Orthorhombic Be2PN3 from first principles

Be2PN3 was modelled from Mg2PN3 (Cmc21) by replacing Mg by Be.

VASP relaxed the cell in r2SCAN, with PBE PAW potentials (Be, N, P), a 520 eV cutoff, Gaussian smearing of 0.02 eV. That geometry also served for G0W0@r2SCAN (VASP).

Computing times, on virtual CPUs of a shared AMD EPYC server
Method | k-points | One run
r2SCAN (VASP) | 5×5×5 | not given
GLLB-SC (GPAW) | 5×5×5 | 2 min on 2 CPUs
M06-2X (VASP) | 3×3×3 | not given
HSE06 (Quantum ESPRESSO) | 3×3×3 | not given
G0W0@r2SCAN (VASP) | 3×3×3 | not given
evGW@r2SCAN (VASP) | 2×2×2 | not given
G0W0+BSE (VASP) | 5×5×5 | not given
One run is the wall time to compute the 12-atom cell from scratch, at fixed geometry with those k-points, plus any analysis of its bands, orbitals and charges, which differs between methods. The time of a method with +BSE in its name includes its semilocal bands and screening, but not the run whose gap it borrows.

The G0W0@r2SCAN gap is rough, as its basis and k-mesh aren't fully converged. The formation energy's elemental references include orthorhombic P. For the thermal conductivity, force constants were fitted to randomly displaced supercells, with k-meshes of their own, for the phonons' Boltzmann equation with three-phonon, four-phonon and isotope scattering. The crystal is perfect, ordered and at its 0 K volume, and conduction and scattering by electrons are left out. With r2SCAN or PBEsol, half of about 90 measured crystals came within a fifth and nine in ten within a factor of 2, not counting the softest and most anharmonic, for which no value is given. Where no program gave Born charges under r2SCAN, PBEsol's were used, which in eleven tests changed a value by up to 4%. A random alloy can conduct several times less than an ordered one, and tens of times less if its masses differ widely. A learned potential lacks long-range dipole forces, and is typically 10 to 25% from DFT.

The crystal is orthorhombic (Cmc21). Its primitive cell in POSCAR format:
Be2PN3
1.0
4.2161 -2.4368 0
4.2161 2.4368 0
0 0 4.5612
N Be P
6 4 2
Direct
0.648 0.352 0.113
0.352 0.648 0.613
0.9859 0.3334 0.5876
0.0141 0.6666 0.0876
0.6666 0.0141 0.5876
0.3334 0.9859 0.0876
0.0108 0.3325 0.9673
0.9892 0.6675 0.4673
0.6675 0.9892 0.9673
0.3325 0.0108 0.4673
0.676 0.324 0.4835
0.324 0.676 0.9835

Property | r2SCAN | G0W0@r2SCAN
Band gap (eV) | 5.57 | 6.78
Formation energy (eV/atom) | −1.224 | n/a
Volume per atom (Å³) | 7.81 | n/a
Mean lattice thermal conductivity at 300 K (W/(m K)) | 108.2 | n/a

In r2SCAN the gap is indirect; the valence edge is mainly N p; the conduction edge is mainly P p, N p and Be p. evGW@r2SCAN tends to overestimate gaps. The self-consistent evGW@r2SCAN in the program VASP gives a band gap of 7.18 eV. M06-2X typically makes a semiconductor's gap 2.3 eV too wide. The hybrid M06-2X in the program VASP disagrees on the band gap, giving 9.21 eV. Excitons were added by the Bethe-Salpeter equation (G0W0+BSE, in VASP), on r2SCAN bands moved rigidly to the gap of G0W0@r2SCAN. The equation's k-mesh and limited bands can put its refractive index 5% off, or 10% near the absorption edge. Too narrow a borrowed gap puts the excitons too low by as much, and an index too high. In G0W0+BSE, the mean refractive index at 589 nm is 2.13.

At 0 K, r2SCAN finds no imaginary vibration at the zone centre.